Relaxed structures: Ti3NbAl2C2

In Ti3NbAl2C2, one C atom in 8 (next to 3 Nb and 3 Ti) was replaced by N, F or S. All runs used one cell of 32 atoms, in which the atoms and the lattice relaxed.

N substituting for C (next to 3 Nb and 3 Ti) in Ti3NbAl2C2 (P3m1), 1 in 8, relaxed in PBE:
{"group": "P3m1", "cell": {"a": 6.127, "c": 13.831}, "sites": [["Al", "1b", "1/3", "2/3", 0.7509], ["Al", "1c", "2/3", "1/3", 0.2471], ["Al", "3d", 0.1667, 0.3334, 0.2466], ["Al", "3d", 0.3326, 0.1663, 0.7514], ["C", "1a", 0, 0, 0.9991], ["C", "3d", 0.0001, 0.5, 0.5053], ["C", "3d", 0.5, 0, 0.999], ["N", "1a", 0, 0, 0.5065], ["Nb", "1b", "1/3", "2/3", 0.4118], ["Nb", "3d", 0.3331, 0.1665, 0.4122], ["Ti", "1b", "1/3", "2/3", 0.0825], ["Ti", "1c", "2/3", "1/3", 0.5876], ["Ti", "1c", "2/3", "1/3", 0.916], ["Ti", "3d", 0.1659, 0.3318, 0.5863], ["Ti", "3d", 0.1667, 0.3333, 0.9163], ["Ti", "3d", 0.3334, 0.1667, 0.0824]]}

F substituting for C (next to 3 Nb and 3 Ti) in Ti3NbAl2C2 (P3m1), 1 in 8, relaxed in PBE:
{"group": "P3m1", "cell": {"a": 6.131, "c": 13.902}, "sites": [["Al", "1b", "1/3", "2/3", 0.7544], ["Al", "1c", "2/3", "1/3", 0.2429], ["Al", "3d", 0.1674, 0.3348, 0.2453], ["Al", "3d", 0.3344, 0.1672, 0.7517], ["C", "1a", 0, 0, 0.9987], ["C", "3d", 0.5001, 0.0001, 0.9986], ["C", "3d", 0.5004, 0.0009, 0.5048], ["F", "1a", 0, 0, 0.5127], ["Nb", "1b", "1/3", "2/3", 0.4123], ["Nb", "3d", 0.349, 0.1745, 0.4071], ["Ti", "1b", "1/3", "2/3", 0.0814], ["Ti", "1c", "2/3", "1/3", 0.5872], ["Ti", "1c", "2/3", "1/3", 0.9163], ["Ti", "3d", 0.1664, 0.3328, 0.9163], ["Ti", "3d", 0.1771, 0.3542, 0.5927], ["Ti", "3d", 0.3331, 0.1666, 0.0815]]}

S substituting for C (next to 3 Nb and 3 Ti) in Ti3NbAl2C2 (P3m1), 1 in 8, relaxed in PBE:
{"group": "P3m1", "cell": {"a": 6.205, "c": 13.877}, "sites": [["Al", "1b", "1/3", "2/3", 0.7569], ["Al", "1c", "2/3", "1/3", 0.2421], ["Al", "3d", 0.168, 0.336, 0.2449], ["Al", "3d", 0.3393, 0.1697, 0.7527], ["C", "1a", 0, 0, 0.9989], ["C", "3d", 0.0001, 0.5, 0.999], ["C", "3d", 0.5001, 0.0003, 0.5039], ["Nb", "1b", "1/3", "2/3", 0.4114], ["Nb", "3d", 0.3483, 0.1741, 0.4075], ["S", "1a", 0, 0, 0.5091], ["Ti", "1b", "1/3", "2/3", 0.0812], ["Ti", "1c", "2/3", "1/3", 0.5863], ["Ti", "1c", "2/3", "1/3", 0.9177], ["Ti", "3d", 0.1664, 0.3328, 0.9171], ["Ti", "3d", 0.1797, 0.3594, 0.5924], ["Ti", "3d", 0.3329, 0.1664, 0.0813]]}
